Relaxed structures: MgAl2O4

The amount of F in MgAl2O4 was varied, by putting it in place of one O atom (next to 2 Al and 2 Mg) in cells of 28 and 14 atoms. In each cell the atoms and the lattice relaxed.

MgAl2O4 (Imma), relaxed in PBEsol (VASP):
{"group": "Imma", "cell": {"a": 5.66, "b": 5.73, "c": 8.062}, "sites": [["Al", "4b", 0, 0, 0.5], ["Al", "4e", 0, 0.25, 0.1348], ["Mg", "4d", 0.25, 0.25, 0.75], ["O", "8h", 0, 0.0013, 0.7344], ["O", "8i", 0.2354, 0.25, 0.4967]]}

F substituting for O (next to 2 Al and 2 Mg) in MgAl2O4 (Imma), 6.25% F, relaxed in PBEsol (VASP):
28
Lattice="-5.7404 0 0 0 -5.7369 0.0054 0 -0.0072 8.1744" pbc="T T T"
Al -2.87 -2.836 0.007
O -4.179 -1.377 0.039
O -1.561 -1.377 0.039
Al 0 -1.41 1.07
O -2.87 -2.909 1.915
Mg -4.348 -4.27 2.028
Mg -1.393 -4.27 2.028
F -2.87 -0.054 2.144
O 0 -5.72 2.172
O 0 -2.844 2.162
Al -2.87 -1.625 3.164
Al 0 -5.734 4.097
O -4.404 -4.304 4.084
O -1.337 -4.304 4.084
Al 0 -2.879 4.094
O -4.424 -1.448 4.083
O -1.316 -1.448 4.083
Al -2.87 -4.275 5.13
O 0 -2.882 6.005
O 0 -0.009 6.003
Mg -4.321 -1.456 6.129
Mg -1.419 -1.456 6.129
O -2.87 -0.012 6.159
O -2.87 -2.869 6.272
Al 0 -4.311 7.089
Al -2.87 -5.692 7.981
O -4.192 -4.323 8.163
O -1.548 -4.323 8.163

F substituting for O (next to 2 Al and 2 Mg) in MgAl2O4 (Imma), 12.5% F, relaxed in PBEsol (VASP):
14
Lattice="-5.885 0 0 2.9425 -2.8816 -4.1799 -2.9425 -2.7621 4.0945" pbc="T T T"
F 0 -2.958 -1.868
O -2.942 -2.808 -1.941
Al 0 -4.588 -0.895
O -4.221 -4.255 -0.049
O -1.664 -4.255 -0.049
Al -2.942 -2.776 -0.023
O -4.226 -1.348 -0.035
O -1.659 -1.348 -0.035
Al -5.885 -1.202 0.933
O -2.942 -2.853 1.874
Mg -7.333 -4.197 1.974
Mg -4.437 -4.197 1.974
O -5.885 -2.721 1.971
Al -5.885 -2.703 3.805
